Relaxed structures: WMoTe4

The amount of Sb in WMoTe4 was varied, by putting it in place of one Te atom (site 1 of 4) in cells of 24 and 12 atoms. In each cell the atoms and the lattice relaxed.

Sb substituting for Te (site 1 of 4) in WMoTe4 (P21/m), 6.25% Sb, relaxed in PBE+D3(BJ) (GPAW):
24
Lattice="0 -6.9422 0 6.3024 -3.4711 -0.019 -0.8671 3.4711 13.1789" pbc="T T T"
Mo 1.157 -6.073 0.138
Mo 1.157 -2.605 0.138
Te 3.63 -6.07 1.42
Te 3.63 -2.608 1.42
Te 0.477 -4.339 2.087
Te 0.469 -0.868 2.084
Sb 3.211 -4.339 4.407
Te 3.211 -0.868 4.479
Te -0.005 -2.605 5.159
Te -0.005 0.869 5.159
W 3.826 -6.06 6.448
W 3.826 -2.618 6.448
W 1.587 -4.339 6.658
W 1.584 -0.868 6.659
Te 5.398 -7.81 7.959
Te 5.401 -4.339 7.968
Te 2.198 -6.074 8.643
Te 2.198 -2.603 8.643
Te 4.989 -6.076 11.128
Te 4.989 -2.602 11.128
Te 1.838 -4.339 11.796
Te 1.834 -0.868 11.792
Mo 4.315 -4.339 13.075
Mo 4.307 -0.868 13.081

Sb substituting for Te (site 1 of 4) in WMoTe4 (P21/m), 12.5% Sb, relaxed in PBE+D3(BJ) (GPAW):
12
Lattice="0 -3.4603 0 -6.311 0 0.0164 0.8648 0 -13.0651" pbc="T T T"
Mo -4.285 -2.595 -12.894
Te -1.815 -2.595 -11.603
Te -4.971 -0.865 -10.946
Sb -2.225 -0.865 -8.701
Te -5.459 -2.595 -7.946
W -1.609 -2.595 -6.671
W -3.857 -0.865 -6.464
Te -0.041 -0.865 -5.161
Te -3.245 -2.595 -4.475
Te -0.447 -2.595 -2.016
Te -3.599 -0.865 -1.347
Mo -1.124 -0.865 -0.067
